Relaxed structures: Fe3Se4

Biaxial strain was applied to Fe3Se4 in the (010) plane. Positive strain is tensile. The atoms and the rest of the lattice relaxed, so that the only stress is the imposed one.

Fe3Se4 (C2/m), spin-polarized, relaxed in PBEsol (GPAW):
{"group": "C2/m", "cell": {"a": 11.882, "b": 3.423, "c": 5.943, "beta": 116.78}, "sites": [["Fe", "2a", 0, 0, 0], ["Fe", "4i", 0.2371, 0.5, 0.6922], ["Se", "4i", 0.107, 0, 0.4447], ["Se", "4i", 0.1371, 0.5, 0.9796]]}

Fe3Se4 (C2/m), -1.6% biaxial strain in the (010) plane, spin-polarized, relaxed in PBEsol (GPAW):
{"group": "C2/m", "cell": {"a": 11.698, "b": 3.467, "c": 5.848, "beta": 116.76}, "sites": [["Fe", "2a", 0, 0, 0], ["Fe", "4i", 0.2356, 0.5, 0.6927], ["Se", "4i", 0.1075, 0, 0.4483], ["Se", "4i", 0.137, 0.5, 0.9818]]}

Fe3Se4 (C2/m), -0.8% biaxial strain in the (010) plane, spin-polarized, relaxed in PBEsol (GPAW):
{"group": "C2/m", "cell": {"a": 11.793, "b": 3.446, "c": 5.895, "beta": 116.76}, "sites": [["Fe", "2a", 0, 0, 0], ["Fe", "4i", 0.2363, 0.5, 0.6923], ["Se", "4i", 0.1073, 0, 0.4466], ["Se", "4i", 0.1371, 0.5, 0.9808]]}

Fe3Se4 (C2/m), +0.8% biaxial strain in the (010) plane, spin-polarized, relaxed in PBEsol (GPAW):
{"group": "C2/m", "cell": {"a": 11.983, "b": 3.395, "c": 5.991, "beta": 116.76}, "sites": [["Fe", "2a", 0, 0, 0], ["Fe", "4i", 0.2381, 0.5, 0.692], ["Se", "4i", 0.1058, 0, 0.4417], ["Se", "4i", 0.1366, 0.5, 0.9782]]}

Fe3Se4 (C2/m), +1.6% biaxial strain in the (010) plane, spin-polarized, relaxed in PBEsol (GPAW):
{"group": "C2/m", "cell": {"a": 12.078, "b": 3.365, "c": 6.038, "beta": 116.76}, "sites": [["Fe", "2a", 0, 0, 0], ["Fe", "4i", 0.2386, 0.5, 0.6915], ["Se", "4i", 0.1055, 0, 0.4399], ["Se", "4i", 0.1373, 0.5, 0.9783]]}

Fe3Se4 (C2/m), +1.6% biaxial strain in the (010) plane, other dimensions held, spin-polarized, relaxed in PBEsol (GPAW):
{"group": "C2/m", "cell": {"a": 12.078, "b": 3.422, "c": 6.038, "beta": 116.76}, "sites": [["Fe", "2a", 0, 0, 0], ["Fe", "4i", 0.2384, 0.5, 0.6916], ["Se", "4i", 0.1064, 0, 0.4411], ["Se", "4i", 0.1363, 0.5, 0.9787]]}
